Relaxed structures: Cu2ZnHfSe4

In Cu2ZnHfSe4, a fraction x of the Hf atoms was replaced by Ti. Every composition used one cell of 16 atoms with 2 of these sites, and the atoms and the lattice relaxed.

Cu2ZnHfSe4 (C2), relaxed in PBEsol (VASP):
{"group": "C2", "cell": {"a": 7.954, "b": 11.337, "c": 5.624, "beta": 134.99}, "sites": [["Cu", "2a", 0, 0, 0], ["Cu", "2b", 0, 0.75, 0.5], ["Hf", "2a", 0, 0.5, 0], ["Se", "4c", 0.237, 0.8719, 0.481], ["Se", "4c", 0.244, 0.1281, 0.007], ["Zn", "2b", 0, 0.25, 0.5]]}

Cu2ZnTiSe4 (C2), relaxed in PBEsol (VASP):
{"group": "C2", "cell": {"a": 7.874, "b": 11.093, "c": 5.568, "beta": 134.99}, "sites": [["Cu", "2a", 0, 0, 0], ["Cu", "2b", 0, 0.75, 0.5], ["Se", "4c", 0.2444, 0.8758, 0.4971], ["Se", "4c", 0.2473, 0.6242, 0.9917], ["Ti", "2a", 0, 0.5, 0], ["Zn", "2b", 0, 0.25, 0.5]]}
